Relaxed structures: Ta8MnMo

Hydrostatic pressure was applied to Ta8MnMo. The atoms and the lattice relaxed at each pressure.

Ta8MnMo (P-1), relaxed in TM (VASP):
{"group": "P-1", "cell": {"a": 5.401, "b": 5.408, "c": 6.352, "alpha": 72.88, "beta": 72.81, "gamma": 85.0}, "sites": [["Mn", "1a", 0, 0, 0], ["Mo", "1b", 0, 0, 0.5], ["Ta", "2i", 0.1963, 0.6183, 0.2931], ["Ta", "2i", 0.1979, 0.6203, 0.7987], ["Ta", "2i", 0.3804, 0.1979, 0.6083], ["Ta", "2i", 0.3806, 0.1959, 0.1032]]}

Ta8MnMo (P-1), relaxed in r2SCAN+SOC (our DFT code):
{"group": "P-1", "cell": {"a": 5.418, "b": 5.422, "c": 6.346, "alpha": 72.96, "beta": 72.94, "gamma": 85.04}, "sites": [["Mn", "1a", 0, 0, 0], ["Mo", "1b", 0, 0, 0.5], ["Ta", "2i", 0.1961, 0.6201, 0.2926], ["Ta", "2i", 0.1976, 0.6222, 0.7983], ["Ta", "2i", 0.3788, 0.1956, 0.1035], ["Ta", "2i", 0.3789, 0.1977, 0.6087]]}

Ta8MnMo (P-1), at 2.5 GPa, relaxed in r2SCAN (our DFT code):
{"group": "P-1", "cell": {"a": 5.396, "b": 5.401, "c": 6.327, "alpha": 72.92, "beta": 72.91, "gamma": 85.01}, "sites": [["Mn", "1a", 0, 0, 0], ["Mo", "1b", 0, 0, 0.5], ["Ta", "2i", 0.1963, 0.6193, 0.2928], ["Ta", "2i", 0.1976, 0.6209, 0.7986], ["Ta", "2i", 0.3795, 0.1978, 0.6084], ["Ta", "2i", 0.38, 0.1957, 0.1034]]}

Ta8MnMo (P-1), at 2.5 GPa, relaxed in PBEsol (our DFT code):
{"group": "P-1", "cell": {"a": 5.346, "b": 5.349, "c": 6.321, "alpha": 72.79, "beta": 72.74, "gamma": 84.92}, "sites": [["Mn", "1a", 0, 0, 0], ["Mo", "1b", 0, 0, 0.5], ["Ta", "2i", 0.1965, 0.6172, 0.2934], ["Ta", "2i", 0.1979, 0.6179, 0.799], ["Ta", "2i", 0.382, 0.1979, 0.6075], ["Ta", "2i", 0.3829, 0.196, 0.1028]]}

Ta8MnMo (P-1), at 2.5 GPa, relaxed in HSE06 (our DFT code):
{"group": "P-1", "cell": {"a": 5.415, "b": 5.417, "c": 6.304, "alpha": 73.07, "beta": 73.07, "gamma": 85.12}, "sites": [["Mn", "1a", 0, 0, 0], ["Mo", "1b", 0, 0, 0.5], ["Ta", "2i", 0.1954, 0.3747, 0.1044], ["Ta", "2i", 0.1979, 0.3763, 0.6097], ["Ta", "2i", 0.3733, 0.8028, 0.2025], ["Ta", "2i", 0.3774, 0.8044, 0.7082]]}

Ta8MnMo (P-1), at 5 GPa, relaxed in r2SCAN (our DFT code):
{"group": "P-1", "cell": {"a": 5.374, "b": 5.38, "c": 6.309, "alpha": 72.9, "beta": 72.89, "gamma": 85.01}, "sites": [["Mn", "1a", 0, 0, 0], ["Mo", "1b", 0, 0, 0.5], ["Ta", "2i", 0.1963, 0.619, 0.2928], ["Ta", "2i", 0.1976, 0.6205, 0.7987], ["Ta", "2i", 0.3798, 0.1978, 0.6083], ["Ta", "2i", 0.3805, 0.1957, 0.1033]]}

Ta8MnMo (P-1), at 5 GPa, relaxed in PBEsol (our DFT code):
{"group": "P-1", "cell": {"a": 5.328, "b": 5.329, "c": 6.3, "alpha": 72.8, "beta": 72.74, "gamma": 84.92}, "sites": [["Mn", "1a", 0, 0, 0], ["Mo", "1b", 0, 0, 0.5], ["Ta", "2i", 0.1965, 0.617, 0.2934], ["Ta", "2i", 0.1979, 0.6177, 0.7991], ["Ta", "2i", 0.3821, 0.198, 0.6074], ["Ta", "2i", 0.3831, 0.196, 0.1027]]}

Ta8MnMo (P-1), at 5 GPa, relaxed in HSE06 (our DFT code):
{"group": "P-1", "cell": {"a": 5.396, "b": 5.397, "c": 6.282, "alpha": 73.07, "beta": 73.06, "gamma": 85.11}, "sites": [["Mn", "1a", 0, 0, 0], ["Mo", "1b", 0, 0, 0.5], ["Ta", "2i", 0.1954, 0.3751, 0.1043], ["Ta", "2i", 0.1979, 0.3765, 0.6096], ["Ta", "2i", 0.3737, 0.8028, 0.2024], ["Ta", "2i", 0.3777, 0.8043, 0.7081]]}

Ta8MnMo (P-1), at 7.5 GPa, relaxed in r2SCAN (our DFT code):
{"group": "P-1", "cell": {"a": 5.354, "b": 5.359, "c": 6.292, "alpha": 72.87, "beta": 72.87, "gamma": 85.0}, "sites": [["Mn", "1a", 0, 0, 0], ["Mo", "1b", 0, 0, 0.5], ["Ta", "2i", 0.1963, 0.6188, 0.2929], ["Ta", "2i", 0.1977, 0.6201, 0.7988], ["Ta", "2i", 0.3801, 0.1979, 0.6082], ["Ta", "2i", 0.3809, 0.1957, 0.1031]]}

Ta8MnMo (P-1), at 7.5 GPa, relaxed in PBEsol (our DFT code):
{"group": "P-1", "cell": {"a": 5.31, "b": 5.311, "c": 6.279, "alpha": 72.81, "beta": 72.74, "gamma": 84.92}, "sites": [["Mn", "1a", 0, 0, 0], ["Mo", "1b", 0, 0, 0.5], ["Ta", "2i", 0.1965, 0.6168, 0.2934], ["Ta", "2i", 0.1979, 0.6175, 0.7992], ["Ta", "2i", 0.3823, 0.198, 0.6074], ["Ta", "2i", 0.3833, 0.196, 0.1027]]}

Ta8MnMo (P-1), at 7.5 GPa, relaxed in HSE06 (our DFT code):
{"group": "P-1", "cell": {"a": 5.377, "b": 5.377, "c": 6.261, "alpha": 73.05, "beta": 73.06, "gamma": 85.1}, "sites": [["Mn", "1a", 0, 0, 0], ["Mo", "1b", 0, 0, 0.5], ["Ta", "2i", 0.1957, 0.622, 0.2919], ["Ta", "2i", 0.1973, 0.6259, 0.7977], ["Ta", "2i", 0.3755, 0.1955, 0.1041], ["Ta", "2i", 0.3768, 0.1979, 0.6096]]}

Ta8MnMo (P-1), at 10 GPa, relaxed in r2SCAN (our DFT code):
{"group": "P-1", "cell": {"a": 5.334, "b": 5.339, "c": 6.275, "alpha": 72.85, "beta": 72.84, "gamma": 84.99}, "sites": [["Mn", "1a", 0, 0, 0], ["Mo", "1b", 0, 0, 0.5], ["Ta", "2i", 0.1963, 0.6185, 0.2929], ["Ta", "2i", 0.1977, 0.6197, 0.7989], ["Ta", "2i", 0.3803, 0.1979, 0.6081], ["Ta", "2i", 0.3813, 0.1958, 0.103]]}

Ta8MnMo (P-1), at 10 GPa, relaxed in PBEsol (our DFT code):
{"group": "P-1", "cell": {"a": 5.292, "b": 5.293, "c": 6.258, "alpha": 72.82, "beta": 72.74, "gamma": 84.93}, "sites": [["Mn", "1a", 0, 0, 0], ["Mo", "1b", 0, 0, 0.5], ["Ta", "2i", 0.1965, 0.6167, 0.2935], ["Ta", "2i", 0.1979, 0.6174, 0.7993], ["Ta", "2i", 0.3824, 0.198, 0.6074], ["Ta", "2i", 0.3835, 0.196, 0.1026]]}

Ta8MnMo (P-1), at 10 GPa, relaxed in TM (VASP):
{"group": "P-1", "cell": {"a": 5.322, "b": 5.326, "c": 6.28, "alpha": 72.8, "beta": 72.76, "gamma": 84.93}, "sites": [["Mn", "1a", 0, 0, 0], ["Mo", "1b", 0, 0, 0.5], ["Ta", "2i", 0.1964, 0.6175, 0.2931], ["Ta", "2i", 0.1981, 0.619, 0.7991], ["Ta", "2i", 0.3814, 0.1981, 0.6079], ["Ta", "2i", 0.382, 0.196, 0.1027]]}

Ta8MnMo (P-1), at 10 GPa, relaxed in r2SCAN+SOC (our DFT code):
{"group": "P-1", "cell": {"a": 5.336, "b": 5.34, "c": 6.268, "alpha": 72.9, "beta": 72.88, "gamma": 85.01}, "sites": [["Mn", "1a", 0, 0, 0], ["Mo", "1b", 0, 0, 0.5], ["Ta", "2i", 0.1962, 0.619, 0.2927], ["Ta", "2i", 0.1977, 0.6206, 0.7988], ["Ta", "2i", 0.3799, 0.1979, 0.6084], ["Ta", "2i", 0.3804, 0.1957, 0.1031]]}

Ta8MnMo (P-1), at 10 GPa, relaxed in HSE06 (our DFT code):
{"group": "P-1", "cell": {"a": 5.358, "b": 5.36, "c": 6.241, "alpha": 73.04, "beta": 73.04, "gamma": 85.09}, "sites": [["Mn", "1a", 0, 0, 0], ["Mo", "1b", 0, 0, 0.5], ["Ta", "2i", 0.1958, 0.6217, 0.292], ["Ta", "2i", 0.1973, 0.6255, 0.7978], ["Ta", "2i", 0.3759, 0.1955, 0.104], ["Ta", "2i", 0.377, 0.1978, 0.6095]]}
